Relaxed structures: AuAgTe4

One point defect at a time was put into AuAgTe4: Te vacancy (4-fold site); Ag-on-Au antisite; H interstitial. The perfect cell has 24 atoms. Its lattice was held, and the atoms relaxed.

A neutral Te vacancy (4-fold site) in AuAgTe4 (P2/c), 24-atom cell, relaxed in PBEsol (VASP):
23
Lattice="0 -8.7303 0 8.8481 0 -0.0336 3.1923 4.3652 8.3394" pbc="T T T"
Au 8.831 -8.724 -0.03
Au 8.839 -4.298 0.056
Te 6.976 -6.185 0.324
Te 7.066 -2.064 0.298
Te 5.022 -4.429 1.616
Te 4.914 -0.036 1.679
Ag 3.022 -2.169 2.017
Ag 3.081 -6.588 2.07
Te 1.027 -0.173 2.496
Te 1.212 -4.55 2.692
Te 7.978 -1.896 3.716
Te 7.955 -6.21 3.756
Au 6.042 -0.027 4.126
Au 5.971 -4.391 4.159
Te 4.073 -2.509 4.551
Te 4.161 1.827 4.624
Te 10.956 -4.337 5.791
Ag 9 -2.242 6.243
Ag 8.892 2.31 6.302
Te 7.108 0.094 6.598
Te 6.923 -4.13 6.672
Te 5.093 1.846 7.797
Te 4.957 -2.327 7.917

A neutral Ag-on-Au antisite in AuAgTe4 (P2/c), 24-atom cell, relaxed in PBEsol (VASP):
{"group": "P-1", "cell": {"a": 8.73, "b": 8.848, "c": 9.939, "alpha": 108.54, "beta": 116.05, "gamma": 90.0}, "sites": [["Ag", "1g", 0, 0.5, 0.5], ["Ag", "2i", 0.1257, 0.7505, 0.2487], ["Ag", "2i", 0.3754, 0.2502, 0.7503], ["Au", "1h", 0.5, 0.5, 0.5], ["Au", "2i", 0.2489, 0.9991, 0.9983], ["Te", "2i", 0.0597, 0.2362, 0.0504], ["Te", "2i", 0.1146, 0.0063, 0.7004], ["Te", "2i", 0.1619, 0.4905, 0.8017], ["Te", "2i", 0.2428, 0.7387, 0.5484], ["Te", "2i", 0.2609, 0.2644, 0.4513], ["Te", "2i", 0.3391, 0.5072, 0.2009], ["Te", "2i", 0.3859, 0.9912, 0.2962], ["Te", "2i", 0.4391, 0.762, 0.9501]]}

A neutral H interstitial in AuAgTe4 (P2/c), 24-atom cell, relaxed in PBEsol (VASP):
25
Lattice="0 -8.7303 0 8.8481 0 -0.0336 3.1923 4.3652 8.3394" pbc="T T T"
Te 6.934 -1.951 0.349
H 7.96 -7.56 0.414
Te 6.83 -6.11 0.359
Te 5.086 -0.09 1.628
Te 4.814 -4.297 1.764
Ag 3.056 -6.584 2.06
Ag 3.034 -2.17 2.082
Te 1.031 -4.576 2.49
Te 1.111 -0.192 2.506
Te 7.946 -6.274 3.704
Te 8.019 -1.956 3.708
Au 6.092 -0.078 4.12
Au 6.026 -4.377 4.154
Te 4.166 1.803 4.542
Te 4.098 -2.494 4.61
Te 11.058 -4.375 5.761
Te 2.252 0.04 5.801
Ag 9.096 -2.29 6.195
Ag 9.067 2.089 6.184
Te 7.089 -4.329 6.621
Te 7.116 0 6.601
Te 5.219 -2.574 7.885
Te 5.15 1.831 7.898
Au 3.229 -0.032 8.327
Au 3.349 4.162 8.28
